Relaxed structures: BSe

The crystal structure of BSe was changed from R3m to Fmm2, rocksalt or NiAs type. The composition was held, and the atoms and the lattice relaxed within each structure's symmetry.

BSe (R3m), relaxed in r2SCAN+rVV10 (VASP):
{"group": "R3m", "cell": {"a": 3.239, "c": 21.537}, "sites": [["B", "3a", 0, 0, 0.0767], ["B", "3a", 0, 0, 0.9973], ["Se", "3a", 0, 0, 0.2871], ["Se", "3a", 0, 0, 0.4536]]}

BSe (R3m), relaxed in rev-vdW-DF2 (VASP):
{"group": "R3m", "cell": {"a": 3.25, "c": 21.387}, "sites": [["B", "3a", 0, 0, 0.0093], ["B", "3a", 0, 0, 0.9296], ["Se", "3a", 0, 0, 0.5518], ["Se", "3a", 0, 0, 0.7204]]}

BSe (R3m), relaxed in LDA (GPAW):
{"group": "R3m", "cell": {"a": 3.198, "c": 21.136}, "sites": [["B", "3a", 0, 0, 0.0771], ["B", "3a", 0, 0, 0.9969], ["Se", "3a", 0, 0, 0.2862], ["Se", "3a", 0, 0, 0.4545]]}

BSe (Fmm2), relaxed in r2SCAN+rVV10 (VASP):
{"group": "Fmm2", "cell": {"a": 3.241, "b": 14.531, "c": 5.605}, "sites": [["B", "8c", 0, 0.0588, 0], ["Se", "8c", 0, 0.1233, 0.6666]]}

BSe (Fmm2), relaxed in rev-vdW-DF2 (VASP):
{"group": "Fmm2", "cell": {"a": 3.253, "b": 14.409, "c": 5.623}, "sites": [["B", "8c", 0, 0.0592, 0.0001], ["Se", "8c", 0, 0.1252, 0.6665]]}

BSe (Fmm2), relaxed in LDA (GPAW):
{"group": "Fmm2", "cell": {"a": 3.2, "b": 14.311, "c": 5.534}, "sites": [["B", "8c", 0, 0.0592, 0], ["Se", "8c", 0, 0.1243, 0.6666]]}

BSe (Fm-3m), unstable to distortion according to a learned potential, relaxed in r2SCAN+rVV10 (VASP):
{"group": "Fm-3m", "cell": {"a": 4.695}, "sites": [["B", "4a", 0, 0, 0], ["Se", "4b", 0, 0, 0.5]]}

BSe (Fm-3m), unstable to distortion according to a learned potential, relaxed in rev-vdW-DF2 (VASP):
{"group": "Fm-3m", "cell": {"a": 4.711}, "sites": [["B", "4a", 0, 0, 0], ["Se", "4b", 0, 0, 0.5]]}

BSe (Fm-3m), unstable to distortion according to a learned potential, relaxed in LDA (GPAW):
{"group": "Fm-3m", "cell": {"a": 4.626}, "sites": [["B", "4a", 0, 0, 0], ["Se", "4b", 0, 0, 0.5]]}

BSe (P63/mmc), unstable to distortion according to a learned potential, relaxed in r2SCAN+rVV10 (VASP):
{"group": "P6_3/mmc", "cell": {"a": 3.274, "c": 5.741}, "sites": [["B", "2a", 0, 0, 0], ["Se", "2c", "1/3", "2/3", 0.25]]}

BSe (P63/mmc), unstable to distortion according to a learned potential, relaxed in rev-vdW-DF2 (VASP):
{"group": "P6_3/mmc", "cell": {"a": 3.282, "c": 5.768}, "sites": [["B", "2a", 0, 0, 0], ["Se", "2c", "1/3", "2/3", 0.25]]}

BSe (P63/mmc), unstable to distortion according to a learned potential, relaxed in LDA (GPAW):
{"group": "P6_3/mmc", "cell": {"a": 3.21, "c": 5.672}, "sites": [["B", "2a", 0, 0, 0], ["Se", "2c", "1/3", "2/3", 0.25]]}
